Zr3Ta3NiGe2 (P-62m)

This crystal was built from Zr6NiGa2 (P-62m) by replacing Ga by Ge, then replacing 50% of the Zr by Ta in an ordered pattern.

Method
The geometry is from r2SCAN (VASP, 500 eV cutoff) under symmetry constraints. Single-point runs followed with OFR2 (VASP). Values from PBEsol (VASP) and the machine-learned potential PET-OMat-S follow a separate relaxation.

Computing times, on virtual CPUs of a shared Intel Xeon server
Method | k-points | One run
r2SCAN (VASP) | 5×5×9 | not given
r2SCAN (GPAW) | 5×5×9 | 9.9 min on 8 CPUs
PBEsol (VASP) | 5×5×9 | not given
OFR2 (VASP) | 5×5×9 | not given
r2SCAN+rVV10 (VASP) | 5×5×9 | not given
PET-OMat-S | n/a | under 1 s on 1 CPU
One run is the wall time to compute the 9-atom cell from scratch, at fixed geometry with those k-points, plus any analysis of its bands, orbitals and charges, which differs between methods.

The properties listed below are for a state with no moment on Ni. OFR2 is an orbital-free form of r2SCAN, made for metals, which takes the density's Laplacian in place of the kinetic energy density. The density of states is a broadened average over interpolated bands, and can be 20% or more from the value at the Fermi level itself.

Properties
Property | r2SCAN | PBEsol | PET-OMat-S | OFR2
Formation energy (eV/atom) | −0.350 | −0.357 | −0.320 | n/a
Volume per atom (Å³) | 17.91 | 17.51 | 18.07 | n/a
Bulk modulus (GPa) | n/a | n/a | 154 | n/a
Density of states within 0.4 eV of E_F (states/eV per atom) | 0.56 | 0.62 | n/a | 0.61

It has no band gap in r2SCAN, and the states at the Fermi level are mainly Ta d and Zr d.

Stability
At 0 K, PET-OMat-S finds no imaginary vibration in a supercell of 36 atoms. Its r2SCAN energy of mixing from Zr6NiGe2 and Ta6NiGe2 in the P-62m structure is +115 meV/atom.

Structure
The crystal is hexagonal (P-62m). Its primitive cell in POSCAR format:
Zr3Ta3NiGe2
1.0
7.3244 0 0
-3.6622 6.3431 0
0 0 3.4695
Ni Ge Ta Zr
1 2 3 3
Direct
0 0 0
0.6667 0.3333 0.5
0.3333 0.6667 0.5
0 0.5875 0
0.5875 0 0
0.4125 0.4125 0
0 0.254 0.5
0.254 0 0.5
0.746 0.746 0.5